Orthorhombic Ta3VCo2 from first principles

This crystal was built from Ta2Co (I4/mcm) by replacing 25% of the Ta by V in an ordered pattern.

How was it computed?
r2SCAN: meta-GGA DFT, gave the structure
HSE06: hybrid DFT, relaxed for itself
PBEsol: plane-wave DFT, relaxed for itself
MACE-MPA-0: machine-learned potential, relaxed for itself

Computing times, on virtual CPUs of a shared AMD EPYC server
Method | k-points | One run
r2SCAN | 9×9×9 | 81 s on 1 CPU
PBEsol | 9×9×9 | 52 s on 1 CPU
r2SCAN (second run) | 9×9×9 | 59 s on 1 CPU
HSEsol | 7×7×7 | 62 s on 4 CPUs
HSE06 | 7×7×7 | 76 s on 4 CPUs
MACE-MPA-0 | n/a | under 1 s on 1 CPU
One run is the wall time to compute the 6-atom cell from scratch, at fixed geometry with those k-points, plus any analysis of its bands, orbitals and charges, which differs between methods.

The properties listed below are for a state with no moment on Co. HSE06 tends to make a metal's bands too wide and its moments too large, so a GGA is often nearer to measurement. The density of states is a broadened average over interpolated bands, and can be 20% or more from the value at the Fermi level itself.

Where are the atoms?
The crystal is orthorhombic (Fmm2). Its primitive cell in extended XYZ format, in Å:
6
Lattice="-2.9942 2.9942 2.4518 2.9942 -2.9942 2.4518 2.9898 2.9898 -2.4518" pbc="T T T"
Co 2.976 2.976 1.226
Co 2.976 2.976 -1.226
V 3.97 0.976 0
Ta -0.945 2.049 2.452
Ta 2.026 0.955 2.452
Ta 0.955 2.026 0

What does the calculation predict?
Formation energy (eV/atom): r2SCAN gives −0.115, HSE06 gives 0.023, PBEsol gives −0.200, MACE-MPA-0 gives −0.205
Volume per atom (Å³): r2SCAN gives 14.63, HSE06 gives 14.55, PBEsol gives 14.41, MACE-MPA-0 gives 15.01
Bulk modulus (GPa): MACE-MPA-0 gives 213
Density of states within 0.4 eV of E_F (states/eV per atom): r2SCAN gives 0.95, HSE06 gives 0.64, PBEsol gives 1.01

It has no band gap in r2SCAN, and the states at the Fermi level are mainly Ta d, V d and Co d. It has none in HSEsol or HSE06 either.

What is known of its stability?
At 0 K, PBEsol finds no imaginary vibration at the zone centre. Its r2SCAN energy of mixing from Ta2Co and V2Co in the I4/mcm structure is +32 meV/atom.